Relaxed structures: AlBN2

Hydrostatic pressure was applied to AlBN2. The atoms and the lattice relaxed at each pressure.

AlBN2 (Amm2), at 0.5 GPa, relaxed in rVV10:
{"group": "Amm2", "cell": {"a": 6.476, "b": 2.787, "c": 15.007}, "sites": [["Al", "2a", 0, 0, 0.6776], ["Al", "2b", 0.5, 0, 0.1083], ["Al", "2b", 0.5, 0, 0.4294], ["B", "2a", 0, 0, 0.0041], ["B", "2a", 0, 0, 0.3523], ["B", "2b", 0.5, 0, 0.7706], ["N", "2a", 0, 0, 0.1021], ["N", "2a", 0, 0, 0.4529], ["N", "2a", 0, 0, 0.8038], ["N", "2b", 0.5, 0, 0.2256], ["N", "2b", 0.5, 0, 0.5436], ["N", "2b", 0.5, 0, 0.8631]]}

AlBN2 (Amm2), at 1 GPa, relaxed in rVV10:
{"group": "Amm2", "cell": {"a": 6.393, "b": 2.785, "c": 15.001}, "sites": [["Al", "2a", 0, 0, 0.3226], ["Al", "2b", 0.5, 0, 0.5702], ["Al", "2b", 0.5, 0, 0.8915], ["B", "2a", 0, 0, 0.6481], ["B", "2a", 0, 0, 0.9962], ["B", "2b", 0.5, 0, 0.229], ["N", "2a", 0, 0, 0.1965], ["N", "2a", 0, 0, 0.5475], ["N", "2a", 0, 0, 0.8982], ["N", "2b", 0.5, 0, 0.1366], ["N", "2b", 0.5, 0, 0.4561], ["N", "2b", 0.5, 0, 0.7742]]}

AlBN2 (Amm2), at 1.5 GPa, relaxed in rVV10:
{"group": "Amm2", "cell": {"a": 6.321, "b": 2.783, "c": 14.995}, "sites": [["Al", "2a", 0, 0, 0.3228], ["Al", "2b", 0.5, 0, 0.5699], ["Al", "2b", 0.5, 0, 0.8912], ["B", "2a", 0, 0, 0.6484], ["B", "2a", 0, 0, 0.9965], ["B", "2b", 0.5, 0, 0.2287], ["N", "2a", 0, 0, 0.1968], ["N", "2a", 0, 0, 0.5477], ["N", "2a", 0, 0, 0.8985], ["N", "2b", 0.5, 0, 0.1364], ["N", "2b", 0.5, 0, 0.4558], ["N", "2b", 0.5, 0, 0.7739]]}
